Orthorhombic Cu9Al2In from first principles

This crystal was built from Cu3Al (Fm-3m) by replacing 33.3% of the Al by In in an ordered pattern.

Structure relaxed by PBEsol in a DFT program. Also run on that structure: the hybrid HSE06. Relaxed separately: the machine-learned potential PET-OMat-S and r2SCAN.

Computing times, on virtual CPUs of a shared AMD EPYC server
Method | k-points | One run
PBEsol | 8×8×8 | 85 s on 1 CPU
r2SCAN | 8×8×8 | 73 s on 1 CPU
HSE06 | 8×8×8 | 62 s on 16 CPUs
HSEsol | 8×8×8 | 60 s on 16 CPUs
PET-OMat-S | n/a | under 1 s on 1 CPU
One run is the wall time to compute the 12-atom cell from scratch, at fixed geometry with those k-points, plus any analysis of its bands, orbitals and charges, which differs between methods.

HSE06 tends to make a metal's bands too wide and its moments too large, so a GGA is often nearer to measurement. The density of states is a broadened average over interpolated bands, and can be 20% or more from the value at the Fermi level itself. The k-mesh alone can make changes of about 3% in the density of states, so its trend here is hardly resolved.

The crystal is orthorhombic (Immm). Its primitive cell in POSCAR format:
Cu9Al2In
1.0
2.8964 2.8964 0
0 0 5.9752
2.8992 -5.7955 -2.9876
In Al Cu
1 2 9
Direct
0 0.5 0
0.3311 0.8311 0.6623
0.6689 0.1689 0.3377
0 0 0
0.3382 0.3382 0.6764
0.6618 0.6618 0.3236
0.5 0.227 0
0.8265 0.5884 0.6529
0.1735 0.9354 0.3471
0.5 0.773 0
0.8265 0.0646 0.6529
0.1735 0.4116 0.3471

Property | PBEsol | HSE06 | PET-OMat-S | r2SCAN
Formation energy (eV/atom) | −0.109 | n/a | −0.101 | −0.114
Volume per atom (Å³) | 12.54 | n/a | 13.01 | 12.66
Bulk modulus (GPa) | n/a | n/a | 124 | 142
Density of states within 0.4 eV of E_F (states/eV per atom) | 0.27 | 0.21 | n/a | 0.25
Shear modulus (GPa) | n/a | n/a | 34 | 41
Debye temperature from elasticity (K) | n/a | n/a | 296 | 323

It has no band gap in PBEsol. It has none in HSE06 or HSEsol either.

At 0 K, PBEsol finds almost no stiffness against one strain, though r2SCAN finds no imaginary vibration at the zone centre.